Relaxed structures: Co2AgCu

In Co2AgCu, every Ag atom was replaced by Ni, In or Pt. Each began in the structure of Co2AgCu, and the atoms and the lattice relaxed within its symmetry.

Co2NiCu (Cm), spin-polarized, relaxed in PBEsol (GPAW):
{"group": "Cm", "cell": {"a": 8.181, "b": 2.452, "c": 4.322, "beta": 99.61}, "sites": [["Co", "2a", 0.2476, 0, 0.7391], ["Co", "2a", 0.4992, 0, 0.5073], ["Cu", "2a", 0.0005, 0, 0.0052], ["Ni", "2a", 0.2527, 0.5, 0.2485]]}

Co2InCu (Cm), held on the lattice of Co2AgCu, spin-polarized, relaxed in PBEsol (GPAW):
{"group": "Cm", "cell": {"a": 8.414, "b": 2.585, "c": 4.621, "beta": 99.92}, "sites": [["Co", "2a", 0.0082, 0.5, 0.536], ["Co", "2a", 0.2456, 0, 0.736], ["Cu", "2a", 0.4939, 0.5, 0.9823], ["In", "2a", 0.2523, 0.5, 0.2458]]}
